Relaxed structures from a DFT study of As on Sb's site in Sb2Te3 (R-3m)

They can include metastable forms and reference structures, such as a clean host or a free molecule. Learned potentials proposed many of the starting structures, and made any amorphous part.

A periodic cell (AsSb19Te30), relaxed in r2SCAN+rVV10:
50
Lattice="10.7161 -3.7122 0 -4.2864 2.4748 -10.3073 0 14.8487 0" pbc="T T T"
Te 0.042 2.447 -10.286
Te 4.229 2.448 -10.275
Te -2.147 6.194 -10.29
Te 6.427 6.195 -10.292
Te 2.152 13.666 -10.293
As 2.141 1.209 -8.355
Sb 6.402 1.254 -8.353
Sb 0.001 4.915 -8.356
Sb 4.284 4.925 -8.351
Sb 0.037 12.385 -8.373
Sb 4.27 12.373 -8.363
Sb -2.127 16.101 -8.359
Sb 2.149 8.648 -8.328
Sb -2.132 8.673 -8.316
Sb 6.435 8.669 -8.313
Te 2.127 3.549 -6.76
Te 4.122 0.092 -6.745
Te 0.118 14.93 -6.744
Te -2.173 3.729 -6.646
Te 6.409 3.73 -6.634
Te -0.007 7.421 -6.631
Te 4.26 7.432 -6.622
Te -2.138 11.191 -6.623
Te 2.126 11.158 -6.642
Te 6.409 11.18 -6.635
Te 6.436 -1.247 -3.69
Te 4.304 2.481 -3.657
Te 8.591 2.456 -3.673
Te 6.444 6.19 -3.665
Te 0.021 9.881 -3.68
Te 4.299 9.881 -3.684
Te 8.608 9.893 -3.693
Te 2.162 13.6 -3.67
Te 0.039 2.472 -3.638
Te 2.139 6.161 -3.641
Sb 8.577 -2.474 -1.986
Sb 6.423 1.241 -1.978
Sb 4.282 4.963 -1.959
Sb 8.57 4.954 -1.975
Sb 2.134 8.674 -1.966
Sb 6.434 8.689 -1.969
Sb 0.001 12.376 -1.978
Sb 4.285 12.374 -1.977
Sb 2.162 1.23 -1.939
Sb -0.026 4.951 -1.928
Te -0.003 0.003 -0.009
Te 6.43 3.71 -0.001
Te 4.289 7.431 0
Te 8.573 7.425 -0.003
Te 2.137 11.142 0

A periodic cell (AsSb37Te57), relaxed in r2SCAN+rVV10:
95
Lattice="-4.2864 9.8991 -10.3073 -15.0026 3.7122 0 -4.2864 12.3739 10.3073" pbc="T T T"
Sb -8.58 12.356 -8.354
Sb -17.151 12.363 -8.35
Sb -12.866 12.37 -8.346
Te -4.283 7.418 -6.666
Te -14.998 11.131 -6.668
Te -10.711 11.13 -6.667
Te -6.428 11.13 -6.67
Te -17.14 14.847 -6.669
Te -8.573 14.845 -6.68
Te -12.84 14.863 -6.673
Te -10.717 6.189 -3.655
Te -6.428 6.188 -3.657
Te -17.146 9.9 -3.658
Te -12.854 9.899 -3.66
Te -8.569 9.905 -3.653
Te -4.286 9.898 -3.669
Te -15 13.612 -3.656
Te -17.149 17.321 -3.654
Te -12.863 17.317 -3.655
Te -10.695 13.602 -3.642
Te -6.435 13.612 -3.65
Te -8.568 17.321 -3.643
Sb -12.851 4.96 -1.968
Sb -8.561 4.958 -1.972
Sb -14.988 8.67 -1.979
Sb -10.703 8.668 -1.973
Sb -6.416 8.669 -1.979
Sb -17.133 12.379 -1.981
Sb -12.845 12.379 -1.975
Sb -19.284 16.09 -1.98
Sb -10.709 16.091 -1.973
Sb -6.419 16.093 -1.963
Sb -17.139 19.81 -1.979
Sb -12.849 19.794 -1.972
Sb -8.559 19.806 -1.96
Sb -4.275 4.985 -1.948
Sb -8.541 12.366 -1.939
Sb -15.021 16.076 -1.948
Te -15.002 3.715 -0.001
Te -10.712 3.714 -0.006
Te -6.429 3.711 -0.011
Te -2.14 3.715 -0.009
Te -12.856 7.427 -0.009
Te -8.568 7.426 -0.014
Te -4.287 7.478 0.012
Te -15.001 11.129 -0.017
Te -10.718 11.136 -0.006
Te -6.383 11.103 0.012
Te -17.19 14.82 0.005
Te -12.862 14.841 -0.006
Te -8.573 14.841 0
Te -19.287 18.553 -0.014
Te -15.013 18.559 -0.009
Te -10.716 18.552 -0.002
Te -21.432 22.269 -0.002
Te -17.145 22.274 -0.007
Te -12.864 22.265 -0.004
Sb -6.412 6.186 1.923
Sb -17.181 9.899 1.923
Sb -8.561 9.906 1.926
Sb -15.04 13.615 1.923
Sb -6.439 13.562 1.927
Sb -17.16 17.279 1.926
Sb -15.009 6.184 1.959
Sb -10.715 6.185 1.961
Sb -12.872 9.89 1.967
As -4.309 9.867 1.975
Sb -10.735 13.594 1.966
Sb -12.868 17.314 1.957
Sb -8.572 17.304 1.964
Sb -19.297 21.013 1.96
Sb -15.022 21.018 1.96
Sb -10.722 21.02 1.955
Te -17.286 12.445 3.536
Te -19.291 15.911 3.534
Te -15.018 8.677 3.636
Te -10.694 8.665 3.633
Te -6.306 8.726 3.553
Te -12.885 12.371 3.639
Te -8.571 12.368 3.635
Te -15.011 16.073 3.626
Te -10.719 16.08 3.64
Te -6.417 16.056 3.635
Te -17.159 19.768 3.637
Te -12.86 19.792 3.641
Te -15.018 11.149 6.647
Te -10.712 11.139 6.648
Te -19.293 18.546 6.646
Te -6.432 11.144 6.665
Te -12.861 14.849 6.657
Te -17.15 14.852 6.662
Te -8.571 14.873 6.671
Sb -14.994 13.624 8.344
Sb -10.703 13.617 8.337
Sb -6.422 13.621 8.342

A periodic cell (AsSb37Te57), relaxed in r2SCAN+rVV10:
95
Lattice="-4.2864 9.8991 -10.3073 -15.0026 3.7122 0 -4.2864 12.3739 10.3073" pbc="T T T"
Sb -17.142 12.372 -8.329
Sb -12.863 12.376 -8.327
Sb -8.573 12.363 -8.334
Te -4.286 7.421 -6.629
Te -15.001 11.132 -6.628
Te -10.717 11.132 -6.633
Te -6.43 11.136 -6.628
Te -8.574 14.85 -6.645
Te -17.144 14.854 -6.629
Te -12.847 14.866 -6.635
Te -10.717 6.182 -3.693
Te -6.424 6.184 -3.694
Te -17.143 9.894 -3.695
Te -12.852 9.895 -3.702
Te -8.567 9.899 -3.69
Te -4.281 9.898 -3.709
Te -14.993 13.609 -3.695
Te -10.692 13.601 -3.68
Te -6.43 13.612 -3.689
Te -17.141 17.323 -3.698
Te -12.851 17.319 -3.688
Te -8.573 17.322 -3.681
Sb -8.568 4.949 -1.992
Sb -12.857 4.951 -1.984
Sb -4.282 4.974 -1.965
Sb -14.993 8.66 -2
Sb -10.711 8.659 -1.992
Sb -6.424 8.661 -2.001
Sb -17.139 12.37 -2.002
Sb -12.85 12.372 -1.997
Sb -8.548 12.359 -1.956
Sb -19.288 16.088 -2.005
Sb -15.027 16.07 -1.967
Sb -10.713 16.083 -1.992
Sb -6.428 16.09 -1.984
Sb -17.147 19.805 -2
Sb -12.855 19.792 -1.989
Sb -8.565 19.799 -1.975
Te 0 0.002 0.001
Te -10.712 3.714 -0.004
Te -6.429 3.713 -0.008
Te -2.14 3.713 -0.01
Te -12.858 7.427 -0.01
Te -8.569 7.426 -0.016
Te -4.284 7.477 0.014
Te -14.999 11.128 -0.02
Te -10.716 11.134 -0.005
Te -6.379 11.106 0.013
Te -17.188 14.819 0.003
Te -12.864 14.841 -0.009
Te -8.574 14.841 0.002
Te -19.288 18.555 -0.016
Te -15.013 18.556 -0.011
Te -10.718 18.554 0
Te -21.43 22.271 0
Te -17.147 22.273 -0.006
Te -12.865 22.267 0
Sb -6.405 6.192 1.939
Sb -17.175 9.905 1.939
Sb -8.553 9.914 1.939
Sb -15.034 13.624 1.936
Sb -6.435 13.571 1.942
Sb -17.151 17.282 1.939
Sb -15.002 6.192 1.98
Sb -10.71 6.195 1.981
Sb -12.868 9.896 1.989
As -4.299 9.88 2.018
Sb -10.732 13.602 1.984
Sb -12.86 17.32 1.976
Sb -8.565 17.311 1.982
Sb -19.29 21.015 1.984
Sb -15.018 21.023 1.979
Sb -10.716 21.029 1.975
Te -6.308 8.731 3.584
Te -17.277 12.441 3.58
Te -19.293 15.932 3.584
Te -15.019 8.679 3.676
Te -10.696 8.668 3.674
Te -12.892 12.374 3.675
Te -8.577 12.37 3.668
Te -15.014 16.077 3.664
Te -10.721 16.082 3.679
Te -6.424 16.06 3.676
Te -17.161 19.765 3.675
Te -12.865 19.795 3.678
Te -15.021 11.149 6.608
Te -10.711 11.138 6.612
Te -6.429 11.13 6.626
Te -17.145 14.848 6.625
Te -12.856 14.846 6.615
Te -8.569 14.863 6.63
Te -19.288 18.533 6.605
Sb -15 13.619 8.324
Sb -10.711 13.61 8.32
Sb -6.43 13.607 8.321

A periodic cell (AsSb19Te30), relaxed in HSE06:
50
Lattice="10.7161 -3.7122 0 -4.2864 2.4748 -10.3073 0 14.8487 0" pbc="T T T"
Te 0.039 2.449 -10.289
Te 4.236 2.449 -10.277
Te -2.144 6.196 -10.29
Te 2.144 6.183 -10.306
Te 6.43 6.196 -10.291
Te 0.002 9.906 -10.305
Te 2.149 13.662 -10.293
Sb 6.4 1.255 -8.365
Sb -0.003 4.904 -8.367
Sb 4.287 4.914 -8.36
Sb 0.042 12.384 -8.379
Sb 4.267 12.367 -8.374
Sb -2.121 16.104 -8.368
As 2.147 1.207 -8.341
Sb 2.153 8.643 -8.329
Sb -2.127 8.667 -8.319
Sb 6.436 8.671 -8.316
Te 4.121 0.082 -6.767
Te 2.123 3.544 -6.776
Te 0.121 14.934 -6.766
Te -2.176 3.725 -6.68
Te 6.416 3.723 -6.666
Te -0.002 7.415 -6.664
Te 4.263 7.424 -6.657
Te -2.138 11.185 -6.659
Te 2.128 11.156 -6.674
Te 6.413 11.181 -6.669
Te 6.429 -1.241 -3.664
Te 8.6 9.899 -3.663
Te 0.034 2.482 -3.614
Te 4.301 2.479 -3.629
Te 8.591 2.463 -3.638
Te 2.136 6.163 -3.617
Te 6.445 6.189 -3.637
Te 0.016 9.884 -3.649
Te 4.299 9.886 -3.65
Te 2.162 13.608 -3.64
Sb 8.578 -2.468 -1.985
Sb 6.423 1.243 -1.97
Sb 4.28 4.966 -1.958
Sb 8.568 4.958 -1.964
Sb 2.137 8.676 -1.961
Sb 6.431 8.686 -1.961
Sb 0 12.381 -1.973
Sb 4.283 12.379 -1.976
Sb 2.155 1.235 -1.933
Sb -0.028 4.951 -1.919
Te 10.711 -3.708 -0.008
Te 8.572 7.428 -0.003
Te 2.137 11.14 -0.002

A periodic cell (AsSb19Te30), relaxed in DD-RSH-CAM:
50
Lattice="10.7161 -3.7122 0 -4.2864 2.4748 -10.3073 0 14.8487 0" pbc="T T T"
Te 0.042 2.447 -10.287
Te 4.233 2.448 -10.275
Te -2.144 6.195 -10.29
Te 2.144 6.184 -10.306
Te 6.43 6.196 -10.291
Te 0.002 9.905 -10.305
Te 2.15 13.664 -10.293
Sb 6.401 1.254 -8.356
Sb -0.002 4.908 -8.357
Sb 4.286 4.918 -8.35
Sb 0.04 12.385 -8.371
Sb 4.268 12.37 -8.365
Sb -2.122 16.104 -8.359
As 2.146 1.208 -8.335
Sb 2.153 8.645 -8.321
Sb -2.129 8.669 -8.311
Sb 6.435 8.672 -8.309
Te 4.122 0.083 -6.738
Te 2.122 3.546 -6.748
Te 0.117 14.933 -6.736
Te -2.178 3.727 -6.647
Te 6.413 3.725 -6.632
Te -0.004 7.417 -6.631
Te 4.262 7.426 -6.622
Te -2.138 11.188 -6.625
Te 2.127 11.158 -6.641
Te 6.411 11.183 -6.635
Te 6.43 -1.242 -3.698
Te 4.302 2.479 -3.661
Te 8.593 2.46 -3.671
Te 6.446 6.188 -3.67
Te 0.019 9.882 -3.682
Te 4.301 9.884 -3.684
Te 8.603 9.897 -3.698
Te 2.163 13.607 -3.673
Te 0.035 2.482 -3.645
Te 2.139 6.162 -3.65
Sb 8.578 -2.469 -1.993
Sb 6.423 1.242 -1.979
Sb 4.281 4.965 -1.964
Sb 8.568 4.956 -1.973
Sb 2.137 8.674 -1.969
Sb 6.432 8.686 -1.97
Sb 0 12.379 -1.981
Sb 4.284 12.377 -1.984
Sb 2.156 1.234 -1.94
Sb -0.027 4.95 -1.927
Te 10.711 -3.708 -0.008
Te 8.571 7.427 -0.003
Te 2.137 11.14 -0.001
